Computed properties of Mg5Pt4Bi (P4/mmm)

Mg5Pt4Bi was derived from Mg5Pd4Bi (P4/mmm) by replacing Pd by Pt.

The geometry is from PBEsol (VASP, 450 eV cutoff) under symmetry constraints. Single-point runs followed with the hybrid HSE06 (VASP). Values from the machine-learned potential PET-OMat-S and r2SCAN (VASP) follow a separate relaxation.

Computing times, on virtual CPUs of a shared Intel Xeon server
Method | k-points | One run
PBEsol (VASP) | 11×11×2 | 2.1 min on 1 CPU
r2SCAN (VASP) | 11×11×2 | 96 s on 8 CPUs
r2SCAN-L (VASP) | 11×11×2 | 77 s on 8 CPUs
HSE06 (VASP) | 10×10×2 | 13 min on 16 CPUs
PET-OMat-S | n/a | under 1 s on 1 CPU
One run is the wall time to compute the 10-atom cell from scratch, at fixed geometry with those k-points, plus any analysis of its bands, orbitals and charges, which differs between methods. HSE06 (VASP) takes its exact exchange from every second k-point along each axis.

A machine-learned potential finds that this structure, once disturbed, distorts and gains at least 20 meV per atom. Optical values are for the mean permittivity over polarisations, from direct transitions, broadened by 0.1 eV or more, and lack excitons, local fields and phonons. They have a k-mesh of their own (16×16×4), which can leave them a few per cent off. Free electrons have Gaussian fillings of 0.2 eV here, and an assumed damping of 0.1 eV. In tests on known metals, the reflectance of orange or red light was typically 5 points off, but up to 30 in coloured ones such as copper and gold. In tests on known crystals, the index and extinction at 193 nm were typically 0.1 off, and at times 0.6. HSE06 tends to make a metal's bands too wide and its moments too large, so a GGA is often nearer to measurement. The density of states is a broadened average over interpolated bands, and can be 20% or more from the value at the Fermi level itself.

data_Mg5Pt4Bi
_symmetry_space_group_name_H-M 'P4/mmm'
_symmetry_Int_Tables_number 123
_cell_length_a 3.085
_cell_length_b 3.085
_cell_length_c 18.291
_cell_angle_alpha 90
_cell_angle_beta 90
_cell_angle_gamma 90
loop_
_atom_site_label
_atom_site_fract_x
_atom_site_fract_y
_atom_site_fract_z
Mg1 0 0 0
Mg2 0 0 0.1783
Mg3 0 0 0.3559
Pt1 0.5 0.5 0.0892
Pt2 0.5 0.5 0.2695
Bi1 0.5 0.5 0.5

Property | PBEsol | HSE06 | PET-OMat-S | r2SCAN
Formation energy (eV/atom) | −0.670 | n/a | −0.682 | −0.740
Volume per atom (Å³) | 17.41 | n/a | 18.12 | 17.60
Reflectance at 589 nm (%) | 73.7 | n/a | n/a | 74.1
Refractive index at 589 nm | 1.79 | n/a | n/a | 1.81
Extinction coefficient at 193 nm | 1.56 | n/a | n/a | 1.64
Density of states at E_F (states/eV per atom) | 0.33 | 0.24 | n/a | 0.33

It has no band gap in PBEsol. It has none in HSE06 either. With 14×14×3 k-points in place of 11×11×2, PBEsol gives a refractive index at 589 nm of 1.58.

At 0 K, PET-OMat-S finds almost no stiffness against one strain.